Crystal record: Sr2PdCuN (P4/mmm)

The starting structure is a calculated one from the Alexandria database (agm001617204).

Our DFT code relaxed the cell in PBEsol, with our DFT code's soft PAW datasets, plane waves to 420 eV, Gaussian smearing of 0.1 eV. A copy was also relaxed with the machine-learned potential PET-MAD-S 1.6.

Computing times, on virtual CPUs of a shared AMD EPYC server
Method | k-points | One run
PBEsol (our DFT code) | 7×7×9 | 17 s on 1 CPU
r2SCAN (our DFT code) | 7×7×9 | 32 s on 1 CPU
MS-B86bl (VASP) | 7×7×9 | not given
HSE12 (our DFT code) | 6×6×7 | 68 s on 2 CPUs
HSE06 (our DFT code) | 6×6×7 | 66 s on 2 CPUs
PET-MAD-S 1.6 | n/a | under 1 s on 1 CPU
One run is the wall time to compute the 5-atom cell from scratch, at fixed geometry with those k-points, plus any analysis of its bands, orbitals and charges, which differs between methods.

The plasma energy is the unscreened one, from the bands' slopes on the Fermi surface, which was sampled on a fine grid of its own, and not on the k-mesh. It is not the plasmon's energy, which is shifted by transitions between bands. Among metals that have been measured, Drude fits to optical data mostly come within 10% of such values for simple and noble metals. They are up to about 40% lower for transition metals and their compounds, and lower still for strongly correlated ones. The mean over directions is a root mean square, and can be far from the value in any one direction: here the values in the basal plane and along c differ by a factor of up to 1.5. The product ρλ of resistivity and mean free path follows from the Fermi surface alone, which was sampled on a fine grid of its own, and not on the k-mesh. It assumes one mean free path λ for all electrons, and gives neither ρ nor λ by itself. The smaller it is, the less resistivity a thin film's or wire's surfaces add. As a guide to real films it is rough: among metals that have been measured, fits to resistivity against thickness match it for some, and are larger for most, at times tenfold. The mean over directions is a harmonic one, and can be far from the value in any one direction: here the values in the basal plane and along c differ by a factor of up to 2.3.

The crystal is tetragonal (P4/mmm). Its primitive cell in POSCAR format:
Sr2PdCuN
1.0
5.2427 0 0
0 5.2427 0
0 0 3.6581
N Cu Sr Pd
1 1 2 1
Direct
0.5 0.5 0.5
0.5 0.5 0
0 0.5 0.5
0.5 0 0.5
0 0 0

Method | Formation energy (eV/atom) | Volume per atom (Å³) | Drude plasma energy (mean over directions), in eV | Resistivity times mean free path, ρλ (mean over directions), in 10⁻¹⁶ Ω m²
PBEsol | −0.446 | 20.11 | 2.09 | 41.5
PET-MAD-S 1.6 | −0.522 | 20.72 | n/a | n/a

It has no band gap in PBEsol. MS-B86bl in the program VASP disagrees on the formation energy, giving −0.310 eV/atom.

At 0 K, PBEsol finds no imaginary vibration in a supercell of 80 atoms.